Hf2VCN2 (Cm)

Hf2VCN2 was built from Nb2VCN2 (Cm; itself made from NbN by substitution) by replacing Nb by Hf.

The geometry is from PBEsol (420 eV cutoff) under symmetry constraints. Values from the machine-learned potential PET-OMat-S follow a separate relaxation.

Computing times, on virtual CPUs of a shared AMD EPYC server
Method | k-points | One run
PBEsol | 14×14×7 | 2.1 min on 1 CPU
r2SCAN | 14×14×7 | 3.9 min on 1 CPU
HSE06 | 11×11×6 | 77 s on 6 CPUs
PET-OMat-S | n/a | under 1 s on 1 CPU
PBEsol+DMFT (w2dynamics) | 12×12×6 | not given
One run is the wall time to compute the 6-atom cell from scratch, at fixed geometry with those k-points, plus any analysis of its bands, orbitals and charges, which differs between methods. DMFT's k-points and times are for primitive cells, which can have fewer atoms, and one run covers its bands and all the iterations of its loop.

The formation energy's elemental references include diamond-cubic C. The plasma energy is the unscreened one, from the bands' slopes on the Fermi surface, which was sampled on a fine grid of its own, and not on the k-mesh. It is not the plasmon's energy, which is shifted by transitions between bands. Among metals that have been measured, Drude fits to optical data mostly come within 10% of such values for simple and noble metals. They are up to about 40% lower for transition metals and their compounds, and lower still for strongly correlated ones. The mean over directions is a root mean square. Spin-orbit coupling can matter with Hf: in tests on metals with 5d elements, it lowered the plasma energy by 5% typically and 17% at most. The product ρλ of resistivity and mean free path follows from the Fermi surface alone, which was sampled on a fine grid of its own, and not on the k-mesh. It assumes one mean free path λ for all electrons, and gives neither ρ nor λ by itself. The smaller it is, the less resistivity a thin film's or wire's surfaces add. As a guide to real films it is rough: among metals that have been measured, fits to resistivity against thickness match it for some, and are larger for most, at times tenfold. The mean over directions is a harmonic one. Spin-orbit coupling can matter with Hf: in tests on W and Pt, it raised ρλ by 10 to 25%.

Property | Method and value
Formation energy (eV/atom) | PBEsol gives −0.974, PET-OMat-S gives −0.965
Volume per atom (Å³) | PBEsol gives 11.00, PET-OMat-S gives 11.25
Drude plasma energy (mean over directions), in eV | PBEsol gives 2.60
Resistivity times mean free path, ρλ (mean over directions), in 10⁻¹⁶ Ω m² | PBEsol gives 14.6

It has no band gap in PBEsol, and the states at the Fermi level are mainly V d and Hf d. It has none in HSE06 either. Dynamical mean-field theory (PBEsol+DMFT in w2dynamics; U = 5.8 eV and J = 0.64 eV on V d; a static U of 6 eV on N p) describes the paramagnet at 600 K. Such results depend on U and J, and some true Mott insulators stay metals. The paramagnet is a Fermi liquid. It has a mass enhancement of 1.2 and no large unscreened d moment.

At 0 K, PBEsol finds no imaginary vibration in a supercell of 300 atoms.

The crystal is monoclinic (Cm). Its primitive cell in extended XYZ format, in Å:
6
Lattice="3.8136 -1.5136 -0.0771 3.8136 1.5136 -0.0771 -1.3417 0 5.7464" pbc="T T T"
C 3.055 0 4.866
N 6.448 0 1.237
N 0.992 0 3.156
V 6.395 0 3.383
Hf 4.259 0 1.628
Hf 0.85 0 5.303